Relaxed structures: ZnSe2

Films of ZnSe2 with (110) faces were cut to different thicknesses. Each has the bulk's composition, and bare surfaces. The in-plane lattice was held at the bulk's, and all atoms relaxed.

The (110) surface of ZnSe2 (Pa-3), 4.4 Å film, relaxed in PBEsol (GPAW):
12
Lattice="6.2334 0 0 0 8.8153 0 0 0 17.1458" pbc="T T F"
Se 5.253 2.301 6.37
Se 0.773 7.465 7.1
Se 5.33 5.711 7.169
Zn 3.556 2.192 8.061
Se 0.72 2.264 8.065
Zn 3.067 6.616 8.093
Zn 0.44 0.012 9.085
Zn 6.184 4.404 9.052
Se 3.837 8.755 9.081
Se 3.89 3.554 10.045
Se 2.214 5.308 9.977
Se 2.136 8.718 10.776

The (110) surface of ZnSe2 (Pa-3), 6.6 Å film, relaxed in PBEsol (GPAW):
18
Lattice="6.2334 0 0 0 8.8153 0 0 0 19.3497" pbc="T T F"
Se 5.267 2.446 6.483
Se 5.555 5.667 7.28
Se 0.802 7.56 7.546
Zn 3.389 6.713 7.74
Zn 3.224 2.32 7.813
Se 0.651 2.323 8.261
Se 3.816 0.092 8.695
Se 2.395 5.34 9.45
Zn 0 0 9.675
Zn 0 4.408 9.675
Se 3.839 3.475 9.899
Se 2.417 8.723 10.655
Se 5.582 6.492 11.089
Zn 3.009 6.496 11.537
Zn 2.844 2.103 11.61
Se 5.432 1.255 11.804
Se 0.679 3.148 12.069
Se 0.967 6.37 12.867

The (110) surface of ZnSe2 (Pa-3), 8.8 Å film, relaxed in PBEsol (GPAW):
24
Lattice="6.2334 0 0 0 8.8153 0 0 0 21.5535" pbc="T T F"
Se 5.226 2.37 6.418
Se 5.456 5.689 7.215
Se 0.821 7.521 7.327
Zn 3.231 2.293 7.817
Zn 3.219 6.649 7.944
Se 0.644 2.289 8.173
Se 3.835 0.066 8.764
Zn 6.131 4.478 9.34
Zn 0.205 8.713 9.458
Se 2.387 5.369 9.843
Se 3.787 3.459 9.899
Se 2.457 0.001 10.721
Se 5.574 6.611 10.833
Se 5.504 1.243 11.71
Se 0.67 3.153 11.655
Zn 3.322 6.713 12.096
Zn 3.014 2.134 12.214
Se 0.719 6.545 12.789
Se 3.761 4.322 13.38
Zn 0.102 8.778 13.609
Zn 0.114 4.318 13.736
Se 3.938 7.906 14.227
Se 2.339 0.923 14.339
Se 2.11 4.242 15.136
